Relaxed structures: CaYPt2

A uniaxial stress strained CaYPt2 along [001]. Positive strain is tensile. The atoms and the rest of the lattice relaxed, so that the only stress is the imposed one.

CaYPt2 (P4/mmm), relaxed in LDA (VASP):
{"group": "P4/mmm", "cell": {"a": 3.422, "c": 6.811}, "sites": [["Ca", "1a", 0, 0, 0], ["Pt", "2h", 0.5, 0.5, 0.2652], ["Y", "1b", 0, 0, 0.5]]}

CaYPt2 (P4/mmm), relaxed in MS0 (VASP):
{"group": "P4/mmm", "cell": {"a": 3.484, "c": 6.971}, "sites": [["Ca", "1a", 0, 0, 0], ["Pt", "2h", 0.5, 0.5, 0.2715], ["Y", "1b", 0, 0, 0.5]]}

CaYPt2 (P4/mmm), -1.5% uniaxial strain along [001], relaxed in r2SCAN (our DFT code):
{"group": "P4/mmm", "cell": {"a": 3.498, "c": 6.866}, "sites": [["Ca", "1a", 0, 0, 0], ["Pt", "2h", 0.5, 0.5, 0.2665], ["Y", "1b", 0, 0, 0.5]]}

CaYPt2 (P4/mmm), -1.5% uniaxial strain along [001], relaxed in PBEsol (our DFT code):
{"group": "P4/mmm", "cell": {"a": 3.467, "c": 6.8}, "sites": [["Ca", "1a", 0, 0, 0], ["Pt", "2h", 0.5, 0.5, 0.2665], ["Y", "1b", 0, 0, 0.5]]}

CaYPt2 (P4/mmm), -1.5% uniaxial strain along [001], relaxed in LDA (VASP):
{"group": "P4/mmm", "cell": {"a": 3.438, "c": 6.709}, "sites": [["Ca", "1a", 0, 0, 0], ["Pt", "2h", 0.5, 0.5, 0.2639], ["Y", "1b", 0, 0, 0.5]]}

CaYPt2 (P4/mmm), -1.5% uniaxial strain along [001], relaxed in MS0 (VASP):
{"group": "P4/mmm", "cell": {"a": 3.498, "c": 6.867}, "sites": [["Ca", "1a", 0, 0, 0], ["Pt", "2h", 0.5, 0.5, 0.2704], ["Y", "1b", 0, 0, 0.5]]}

CaYPt2 (P4/mmm), -1.5% uniaxial strain along [001], relaxed in HSE06 (our DFT code):
{"group": "P4/mmm", "cell": {"a": 3.51, "c": 6.913}, "sites": [["Ca", "1a", 0, 0, 0], ["Pt", "2h", 0.5, 0.5, 0.2705], ["Y", "1b", 0, 0, 0.5]]}

CaYPt2 (P4/mmm), -0.75% uniaxial strain along [001], relaxed in r2SCAN (our DFT code):
{"group": "P4/mmm", "cell": {"a": 3.491, "c": 6.919}, "sites": [["Ca", "1a", 0, 0, 0], ["Pt", "2h", 0.5, 0.5, 0.2672], ["Y", "1b", 0, 0, 0.5]]}

CaYPt2 (P4/mmm), -0.75% uniaxial strain along [001], relaxed in PBEsol (our DFT code):
{"group": "P4/mmm", "cell": {"a": 3.46, "c": 6.852}, "sites": [["Ca", "1a", 0, 0, 0], ["Pt", "2h", 0.5, 0.5, 0.2672], ["Y", "1b", 0, 0, 0.5]]}

CaYPt2 (P4/mmm), -0.75% uniaxial strain along [001], relaxed in LDA (VASP):
{"group": "P4/mmm", "cell": {"a": 3.43, "c": 6.76}, "sites": [["Ca", "1a", 0, 0, 0], ["Pt", "2h", 0.5, 0.5, 0.2646], ["Y", "1b", 0, 0, 0.5]]}

CaYPt2 (P4/mmm), -0.75% uniaxial strain along [001], relaxed in MS0 (VASP):
{"group": "P4/mmm", "cell": {"a": 3.491, "c": 6.919}, "sites": [["Ca", "1a", 0, 0, 0], ["Pt", "2h", 0.5, 0.5, 0.271], ["Y", "1b", 0, 0, 0.5]]}

CaYPt2 (P4/mmm), -0.75% uniaxial strain along [001], relaxed in HSE06 (our DFT code):
{"group": "P4/mmm", "cell": {"a": 3.503, "c": 6.966}, "sites": [["Ca", "1a", 0, 0, 0], ["Pt", "2h", 0.5, 0.5, 0.2713], ["Y", "1b", 0, 0, 0.5]]}

CaYPt2 (P4/mmm), +0.75% uniaxial strain along [001], relaxed in r2SCAN (our DFT code):
{"group": "P4/mmm", "cell": {"a": 3.476, "c": 7.023}, "sites": [["Ca", "1a", 0, 0, 0], ["Pt", "2h", 0.5, 0.5, 0.2684], ["Y", "1b", 0, 0, 0.5]]}

CaYPt2 (P4/mmm), +0.75% uniaxial strain along [001], relaxed in PBEsol (our DFT code):
{"group": "P4/mmm", "cell": {"a": 3.445, "c": 6.955}, "sites": [["Ca", "1a", 0, 0, 0], ["Pt", "2h", 0.5, 0.5, 0.2683], ["Y", "1b", 0, 0, 0.5]]}

CaYPt2 (P4/mmm), +0.75% uniaxial strain along [001], relaxed in LDA (VASP):
{"group": "P4/mmm", "cell": {"a": 3.414, "c": 6.862}, "sites": [["Ca", "1a", 0, 0, 0], ["Pt", "2h", 0.5, 0.5, 0.2658], ["Y", "1b", 0, 0, 0.5]]}

CaYPt2 (P4/mmm), +0.75% uniaxial strain along [001], relaxed in MS0 (VASP):
{"group": "P4/mmm", "cell": {"a": 3.476, "c": 7.024}, "sites": [["Ca", "1a", 0, 0, 0], ["Pt", "2h", 0.5, 0.5, 0.272], ["Y", "1b", 0, 0, 0.5]]}

CaYPt2 (P4/mmm), +0.75% uniaxial strain along [001], relaxed in HSE06 (our DFT code):
{"group": "P4/mmm", "cell": {"a": 3.489, "c": 7.071}, "sites": [["Ca", "1a", 0, 0, 0], ["Pt", "2h", 0.5, 0.5, 0.2725], ["Y", "1b", 0, 0, 0.5]]}

CaYPt2 (P4/mmm), +1.5% uniaxial strain along [001], relaxed in r2SCAN (our DFT code):
{"group": "P4/mmm", "cell": {"a": 3.469, "c": 7.076}, "sites": [["Ca", "1a", 0, 0, 0], ["Pt", "2h", 0.5, 0.5, 0.2689], ["Y", "1b", 0, 0, 0.5]]}

CaYPt2 (P4/mmm), +1.5% uniaxial strain along [001], relaxed in PBEsol (our DFT code):
{"group": "P4/mmm", "cell": {"a": 3.437, "c": 7.007}, "sites": [["Ca", "1a", 0, 0, 0], ["Pt", "2h", 0.5, 0.5, 0.2688], ["Y", "1b", 0, 0, 0.5]]}

CaYPt2 (P4/mmm), +1.5% uniaxial strain along [001], relaxed in LDA (VASP):
{"group": "P4/mmm", "cell": {"a": 3.406, "c": 6.913}, "sites": [["Ca", "1a", 0, 0, 0], ["Pt", "2h", 0.5, 0.5, 0.2663], ["Y", "1b", 0, 0, 0.5]]}

CaYPt2 (P4/mmm), +1.5% uniaxial strain along [001], relaxed in MS0 (VASP):
{"group": "P4/mmm", "cell": {"a": 3.469, "c": 7.076}, "sites": [["Ca", "1a", 0, 0, 0], ["Pt", "2h", 0.5, 0.5, 0.2723], ["Y", "1b", 0, 0, 0.5]]}

CaYPt2 (P4/mmm), +1.5% uniaxial strain along [001], relaxed in HSE06 (our DFT code):
{"group": "P4/mmm", "cell": {"a": 3.483, "c": 7.124}, "sites": [["Ca", "1a", 0, 0, 0], ["Pt", "2h", 0.5, 0.5, 0.273], ["Y", "1b", 0, 0, 0.5]]}

CaYPt2 (P4/mmm), +1.5% uniaxial strain along [001], other dimensions held, relaxed in r2SCAN (our DFT code):
{"group": "P4/mmm", "cell": {"a": 3.483, "c": 7.076}, "sites": [["Ca", "1a", 0, 0, 0], ["Pt", "2h", 0.5, 0.5, 0.2697], ["Y", "1b", 0, 0, 0.5]]}

CaYPt2 (P4/mmm), +1.5% uniaxial strain along [001], other dimensions held, relaxed in PBEsol (our DFT code):
{"group": "P4/mmm", "cell": {"a": 3.452, "c": 7.007}, "sites": [["Ca", "1a", 0, 0, 0], ["Pt", "2h", 0.5, 0.5, 0.2697], ["Y", "1b", 0, 0, 0.5]]}

CaYPt2 (P4/mmm), +1.5% uniaxial strain along [001], other dimensions held, relaxed in LDA (VASP):
{"group": "P4/mmm", "cell": {"a": 3.422, "c": 6.913}, "sites": [["Ca", "1a", 0, 0, 0], ["Pt", "2h", 0.5, 0.5, 0.2672], ["Y", "1b", 0, 0, 0.5]]}

CaYPt2 (P4/mmm), +1.5% uniaxial strain along [001], other dimensions held, relaxed in MS0 (VASP):
{"group": "P4/mmm", "cell": {"a": 3.484, "c": 7.076}, "sites": [["Ca", "1a", 0, 0, 0], ["Pt", "2h", 0.5, 0.5, 0.2733], ["Y", "1b", 0, 0, 0.5]]}

CaYPt2 (P4/mmm), +1.5% uniaxial strain along [001], other dimensions held, relaxed in HSE06 (our DFT code):
{"group": "P4/mmm", "cell": {"a": 3.496, "c": 7.124}, "sites": [["Ca", "1a", 0, 0, 0], ["Pt", "2h", 0.5, 0.5, 0.2738], ["Y", "1b", 0, 0, 0.5]]}
